Relaxed structures: MoP2

In MoP2, one P atom in 24 (4-fold site) was replaced by Br or Sb. All runs used one cell of 36 atoms, in which the atoms and the lattice relaxed.

Br substituting for P (4-fold site) in MoP2 (Cmc21), 1 in 24, relaxed in r2SCAN:
36
Lattice="4.7766 -5.6234 -5.0264 -4.7766 5.6106 -5.0122 4.7766 5.6234 5.0264" pbc="T T T"
P 1.602 -0.789 -8.118
Mo 0.007 1.042 -7.525
Br 3.184 3.344 -6.565
P -0.04 3.351 -6.526
P 1.58 0.735 -5.608
Mo 3.184 -1.065 -5.014
Mo -1.592 4.561 -5.011
Mo 1.53 4.567 -4.979
P 3.184 -3.374 -4.025
P 1.573 2.231 -4.018
P 4.796 2.231 -4.018
P -1.592 2.253 -4.017
P 1.603 -0.78 -3.095
P 4.765 -0.78 -3.095
P -0.01 4.835 -3.091
P 3.184 4.84 -3.106
Mo 3.184 1.046 -2.505
Mo 0.007 1.059 -2.497
Mo 6.362 1.059 -2.497
Mo -1.592 6.619 -2.533
Mo 1.585 6.665 -2.498
P -0.009 3.359 -1.509
P 3.184 3.363 -1.524
P 6.378 3.359 -1.509
P 1.632 8.974 -1.5
P 1.609 0.763 -0.587
P 4.76 0.763 -0.587
P 7.961 0.757 -0.56
P 0.013 6.358 -0.581
P 3.184 6.407 -0.616
Mo 1.587 4.557 -0.003
Mo 4.781 4.557 -0.003
Mo 0.062 10.19 0.047
P 1.58 2.239 0.984
P 4.789 2.239 0.984
P 3.184 5.069 1.743

Br substituting for P (4-fold site) in MoP2 (Cmc21), 1 in 24, relaxed in PBEsol:
36
Lattice="4.7177 -5.5896 -4.9784 -4.7177 5.579 -4.9666 4.7177 5.5896 4.9784" pbc="T T T"
P 1.58 -0.792 -8.04
Mo 0.006 1.036 -7.462
P -0.041 3.303 -6.458
Br 3.145 3.313 -6.508
P 1.564 0.744 -5.557
Mo 3.145 -1.056 -4.975
Mo -1.573 4.536 -4.968
Mo 1.527 4.541 -4.945
P 3.145 -3.321 -3.979
P 1.558 2.25 -3.973
P 4.732 2.25 -3.973
P -1.573 2.267 -3.972
P 1.581 -0.786 -3.069
P 4.709 -0.786 -3.069
P -0.008 4.798 -3.062
P 3.145 4.804 -3.072
Mo 3.145 1.037 -2.488
Mo 0.008 1.05 -2.478
Mo 6.283 1.05 -2.478
Mo -1.573 6.588 -2.515
Mo 1.567 6.625 -2.483
P -0.01 3.31 -1.489
P 3.145 3.311 -1.502
P 6.3 3.31 -1.489
P 1.614 8.893 -1.48
P 1.586 0.766 -0.584
P 4.704 0.766 -0.584
P 7.863 0.766 -0.559
P 0.009 6.333 -0.579
P 3.145 6.377 -0.609
Mo 1.567 4.532 -0.011
Mo 4.724 4.532 -0.011
Mo 0.046 10.13 0.034
P 1.556 2.255 0.977
P 4.734 2.255 0.977
P 3.145 5.014 1.735

Br substituting for P (4-fold site) in MoP2 (Cmc21), 1 in 24, relaxed in HSE06:
36
Lattice="4.7386 -5.5808 -4.9846 -4.7386 5.5645 -4.9664 4.7386 5.5808 4.9846" pbc="T T T"
P 1.59 -0.785 -8.049
Mo 0.008 1.025 -7.461
P -0.041 3.31 -6.465
Br 3.159 3.321 -6.517
P 1.567 0.732 -5.56
Mo 3.159 -1.053 -4.974
Mo -1.58 4.526 -4.966
Mo 1.521 4.533 -4.944
P 3.159 -3.337 -3.985
P -1.58 2.239 -3.973
P 1.562 2.223 -3.978
P 4.757 2.223 -3.978
P 1.592 -0.778 -3.071
P 4.726 -0.778 -3.071
P -0.01 4.796 -3.064
P 3.159 4.798 -3.081
Mo 0.009 1.041 -2.475
Mo 3.159 1.031 -2.485
Mo 6.309 1.041 -2.475
Mo -1.58 6.569 -2.507
Mo 1.572 6.606 -2.476
P -0.008 3.323 -1.491
P 3.159 3.326 -1.506
P 6.326 3.323 -1.491
P 1.621 8.891 -1.48
P 1.599 0.758 -0.584
P 4.719 0.758 -0.584
P 7.898 0.757 -0.554
P 0.012 6.312 -0.575
P 3.159 6.359 -0.608
Mo 1.575 4.525 -0.001
Mo 4.744 4.525 -0.001
Mo 0.058 10.113 0.041
P 1.565 2.232 0.978
P 4.753 2.232 0.978
P 3.159 5.009 1.742

Br substituting for P (4-fold site) in MoP2 (Cmc21), 1 in 24, relaxed in HISS:
36
Lattice="4.7394 -5.5594 -4.9685 -4.7394 5.5392 -4.9459 4.7394 5.5594 4.9685" pbc="T T T"
P 1.592 -0.779 -8.021
Mo 0.009 1.014 -7.43
Br 3.16 3.318 -6.499
P -0.04 3.305 -6.441
P 1.567 0.723 -5.54
Mo 3.16 -1.048 -4.954
Mo -1.58 4.507 -4.945
Mo 1.519 4.515 -4.922
P 3.16 -3.335 -3.972
P -1.58 2.215 -3.959
P 1.563 2.2 -3.965
P 4.756 2.2 -3.965
P 1.593 -0.772 -3.061
P 4.727 -0.772 -3.061
P -0.012 4.78 -3.052
P 3.16 4.78 -3.07
Mo 0.009 1.031 -2.462
Mo 3.16 1.022 -2.471
Mo 6.31 1.031 -2.462
Mo -1.58 6.539 -2.492
Mo 1.571 6.574 -2.461
P -0.007 3.32 -1.485
P 3.16 3.322 -1.5
P 6.327 3.32 -1.485
P 1.62 8.864 -1.473
P 1.601 0.751 -0.582
P 4.718 0.751 -0.582
P 7.899 0.753 -0.553
P 0.012 6.283 -0.571
P 3.16 6.328 -0.603
Mo 1.574 4.508 0.003
Mo 4.745 4.508 0.003
Mo 0.06 10.074 0.046
P 1.566 2.212 0.974
P 4.754 2.212 0.974
P 3.16 4.99 1.738

Sb substituting for P (4-fold site) in MoP2 (Cmc21), 1 in 24, relaxed in r2SCAN:
36
Lattice="4.7546 -5.659 -5.0648 -4.7546 5.6227 -5.0241 4.7546 5.659 5.0648" pbc="T T T"
P 1.578 -0.837 -8.159
Mo 0.009 1.034 -7.555
Sb 3.17 3.278 -6.551
P 0.01 3.379 -6.562
P 1.581 0.742 -5.645
Mo 3.17 -1.073 -5.037
Mo -1.585 4.555 -5.043
Mo 1.538 4.617 -4.949
Mo 4.802 4.617 -4.949
P 3.17 -3.397 -4.054
P -1.585 2.243 -4.052
P 1.566 2.242 -4.044
P 4.773 2.242 -4.044
P 1.584 -0.777 -3.131
P 4.756 -0.777 -3.131
P 0.007 4.822 -3.094
P 3.17 4.885 -3.089
Mo 0.004 1.057 -2.515
Mo 3.17 1.053 -2.526
Mo 6.335 1.057 -2.515
Mo -1.585 6.566 -2.533
Mo 1.576 6.693 -2.491
P -0.003 3.36 -1.501
P 3.17 3.386 -1.526
P 6.343 3.36 -1.501
P 1.574 9.038 -1.497
P 1.611 0.775 -0.596
P 4.729 0.775 -0.596
P 7.924 0.77 -0.571
P 0.003 6.401 -0.581
P 3.17 6.431 -0.599
Mo 1.582 4.592 -0.007
Mo 4.757 4.592 -0.007
P 1.589 2.241 0.989
P 4.751 2.241 0.989
P 3.17 4.988 1.816

Sb substituting for P (4-fold site) in MoP2 (Cmc21), 1 in 24, relaxed in PBEsol:
36
Lattice="4.6984 -5.6305 -5.019 -4.6984 5.5906 -4.9744 4.6984 5.6305 5.019" pbc="T T T"
P 1.562 -0.847 -8.08
Mo 0.01 1.025 -7.489
Sb 3.132 3.239 -6.484
P 0.007 3.327 -6.49
P 1.564 0.746 -5.593
Mo 3.132 -1.068 -4.995
Mo -1.566 4.528 -4.998
Mo 1.519 4.594 -4.907
Mo 4.745 4.594 -4.907
P 3.132 -3.35 -4.008
P -1.566 2.256 -4.004
P 1.547 2.26 -3.998
P 4.718 2.26 -3.998
P 1.564 -0.785 -3.103
P 4.701 -0.785 -3.103
P 0.004 4.783 -3.061
P 3.132 4.847 -3.06
Mo 0.005 1.049 -2.495
Mo 3.132 1.045 -2.509
Mo 6.26 1.049 -2.495
Mo -1.566 6.526 -2.517
Mo 1.556 6.656 -2.47
P -0.005 3.31 -1.476
P 3.132 3.335 -1.505
P 6.27 3.31 -1.476
P 1.559 8.957 -1.471
P 1.593 0.781 -0.592
P 4.672 0.781 -0.592
P 7.831 0.777 -0.566
P 0.002 6.377 -0.574
P 3.132 6.406 -0.592
Mo 1.563 4.566 -0.012
Mo 4.702 4.566 -0.012
P 1.569 2.26 0.984
P 4.695 2.26 0.984
P 3.132 4.956 1.799

Sb substituting for P (4-fold site) in MoP2 (Cmc21), 1 in 24, relaxed in HSE06:
36
Lattice="4.7064 -5.6255 -5.0244 -4.7064 5.5862 -4.9805 4.7064 5.6255 5.0244" pbc="T T T"
P 1.563 -0.837 -8.093
Mo 0.009 1.026 -7.493
Sb 3.138 3.247 -6.494
P 0.01 3.343 -6.503
P 1.566 0.74 -5.6
Mo 3.138 -1.067 -4.998
Mo -1.569 4.524 -5.003
Mo 1.524 4.587 -4.911
Mo 4.751 4.587 -4.911
P 3.138 -3.364 -4.016
P -1.569 2.238 -4.011
P 1.549 2.238 -4.005
P 4.726 2.238 -4.005
P 1.566 -0.777 -3.109
P 4.709 -0.777 -3.109
P 0.006 4.789 -3.068
P 3.138 4.851 -3.066
Mo 0.005 1.047 -2.494
Mo 3.138 1.043 -2.506
Mo 6.27 1.047 -2.494
Mo -1.569 6.527 -2.513
Mo 1.56 6.651 -2.469
P -0.004 3.328 -1.483
P 6.279 3.328 -1.483
P 3.138 3.353 -1.511
P 1.559 8.968 -1.478
P 1.595 0.771 -0.591
P 4.68 0.771 -0.591
P 7.844 0.769 -0.564
P 0.003 6.365 -0.576
P 3.138 6.395 -0.592
Mo 1.568 4.564 -0.008
Mo 4.707 4.564 -0.008
P 1.572 2.239 0.983
P 4.703 2.239 0.983
P 3.138 4.954 1.805

Sb substituting for P (4-fold site) in MoP2 (Cmc21), 1 in 24, relaxed in HISS:
36
Lattice="4.7071 -5.5986 -5.0044 -4.7071 5.5635 -4.9652 4.7071 5.5986 5.0044" pbc="T T T"
P 1.563 -0.825 -8.065
Mo 0.01 1.023 -7.466
Sb 3.138 3.245 -6.475
P 0.012 3.341 -6.483
P 1.568 0.735 -5.582
Mo 3.138 -1.058 -4.976
Mo -1.569 4.509 -4.984
Mo 1.524 4.57 -4.893
Mo 4.752 4.57 -4.893
P 3.138 -3.36 -4.004
P -1.569 2.218 -4.001
P 1.551 2.218 -3.994
P 4.726 2.218 -3.994
P 1.568 -0.768 -3.096
P 4.708 -0.768 -3.096
P 0.006 4.773 -3.06
P 3.138 4.836 -3.057
Mo 0.005 1.04 -2.485
Mo 3.138 1.037 -2.496
Mo 6.271 1.04 -2.485
Mo -1.569 6.499 -2.503
Mo 1.56 6.621 -2.462
P -0.003 3.326 -1.481
P 6.279 3.326 -1.481
P 3.138 3.352 -1.507
P 1.557 8.94 -1.479
P 1.596 0.763 -0.59
P 4.68 0.763 -0.59
P 7.845 0.758 -0.565
P 0.001 6.334 -0.577
P 3.138 6.362 -0.594
Mo 1.566 4.548 -0.006
Mo 4.71 4.548 -0.006
P 1.573 2.219 0.979
P 4.703 2.219 0.979
P 3.138 4.935 1.795
